Computed properties of Fe6CoNi5Pt2 (Amm2)

Fe6CoNi5Pt2 was modelled from Fe3Co3Pt (Imm2; itself made from Co by substitution) by replacing 83.3% of the Co by Ni in an ordered pattern.

The DFT code relaxed the cell in PBEsol, with the DFT code's soft PAW datasets, plane waves to 420 eV, Gaussian smearing of 0.1 eV. A copy was also relaxed with the machine-learned potential SevenNet-0 and r2SCAN.

Computing times, on virtual CPUs of a shared Intel Xeon server
Method | k-points | One run
PBEsol | 9×9×9 | 97 s on 16 CPUs
r2SCAN | 9×9×9 | 3.9 min on 8 CPUs
SevenNet-0 | n/a | under 1 s on 1 CPU
One run is the wall time to compute the 14-atom cell from scratch, at fixed geometry with those k-points, plus any analysis of its bands, orbitals and charges, which differs between methods.

A machine-learned potential finds that this structure, once disturbed, distorts and gains at least 24 meV per atom. The density of states is a broadened average over interpolated bands, and can be 20% or more from the value at the Fermi level itself. The spins were started parallel, and another order may lie lower.

The crystal is orthorhombic (Amm2). Its primitive cell in POSCAR format:
Fe6CoNi5Pt2
1.0
2.8594 2.8594 0
2.8594 -2.8594 0
-1.4297 -1.4297 -9.929
Fe Ni Co Pt
6 5 1 2
Direct
0.0611 0.5 0.1222
0.5638 0 0.1276
0.1341 0 0.2681
0.634 0.5 0.2681
0.3629 0.5 0.7258
0.8629 0 0.7259
0.9982 0 0.9963
0.4982 0.5 0.9963
0.2992 0 0.5984
0.7996 0.5 0.5993
0.9285 0.5 0.8571
0.4281 0 0.8563
0.2146 0.5 0.4291
0.7147 0 0.4294

At 0 K, SevenNet-0 finds it unstable, with imaginary vibration at the zone centre (down to 44i cm⁻¹).

Property | PBEsol | SevenNet-0 | r2SCAN
Formation energy (eV/atom) | −0.004 | −0.014 | −0.105
Spin moment per atom (μB) | 1.55 | n/a | 1.72
Volume per atom (Å³) | 11.60 | 11.71 | 11.99
Density of states within 0.4 eV of E_F (states/eV per atom) | 1.09 | n/a | 0.74

It has no band gap in PBEsol, and the states at the Fermi level are mainly Ni d and Fe d.